Crystal record: CaLaPd2Ge2 (P-3m1)

This crystal was modelled from CaLaCu2Ge2 (P-3m1) by replacing Cu by Pd.

Method
The DFT code relaxed the cell in r2SCAN, with the DFT code's soft PAW datasets, plane waves to 500 eV, Gaussian smearing of 0.1 eV. A copy was also relaxed with the hybrid HSE06, PBEsol and the machine-learned potential MACE-MPA-0.

Computing times, on virtual CPUs of a shared AMD EPYC server
Method | k-points | One run
r2SCAN | 10×10×4 | 40 s on 1 CPU
PBEsol | 10×10×4 | 19 s on 1 CPU
r2SCAN+SOC | 10×10×4 | 91 s on 1 CPU
HSE06 | 8×8×3 | 35 s on 4 CPUs
HSE12s | 8×8×3 | 37 s on 4 CPUs
MACE-MPA-0 | n/a | under 1 s on 1 CPU
PBEsol+DMFT (w2dynamics) | 10×10×6 | not given
One run is the wall time to compute the 6-atom cell from scratch, at fixed geometry with those k-points, plus any analysis of its bands, orbitals and charges, which differs between methods. DMFT's k-points and times are for primitive cells, which can have fewer atoms, and one run covers its bands and all the iterations of its loop.

HSE06 tends to make a metal's bands too wide and its moments too large, so a GGA is often nearer to measurement. The density of states is a broadened average over interpolated bands, and can be 20% or more from the value at the Fermi level itself.

Properties
Property | r2SCAN | HSE06 | PBEsol | MACE-MPA-0
Formation energy (eV/atom) | −0.867 | −0.908 | −0.823 | −0.845
Volume per atom (Å³) | 22.31 | 22.25 | 21.21 | 22.30
Bulk modulus (GPa) | n/a | 69 | n/a | 67
Density of states at E_F (states/eV per atom) | 0.83 | 0.66 | 0.85 | n/a
Shear modulus (GPa) | n/a | 24 | n/a | 27
Debye temperature from elasticity (K) | n/a | 224 | n/a | 238
Highest phonon at Γ (cm⁻¹) | 214 | 207 | 212 | 181

It has no band gap in r2SCAN. It has none in HSE06 or HSE12s either. Dynamical mean-field theory (PBEsol+DMFT in w2dynamics; U = 5.1 eV and J = 0.7 eV on Pd d; no 4f states) describes the paramagnet at 600 K. Such results depend on U and J. The paramagnet is a Fermi liquid. It has a mass enhancement of 1.0 and no large unscreened d moment.

Stability
At 0 K, r2SCAN finds no imaginary vibration at the zone centre.

Structure
data_CaLaPd2Ge2
_symmetry_space_group_name_H-M 'P-3m1'
_symmetry_Int_Tables_number 164
_cell_length_a 4.299
_cell_length_b 4.299
_cell_length_c 8.367
_cell_angle_alpha 90
_cell_angle_beta 90
_cell_angle_gamma 120
loop_
_atom_site_label
_atom_site_fract_x
_atom_site_fract_y
_atom_site_fract_z
Ca1 0 0 0
Pd1 0.3333 0.6667 0.2348
Ge1 0.6667 0.3333 0.2518
La1 0 0 0.5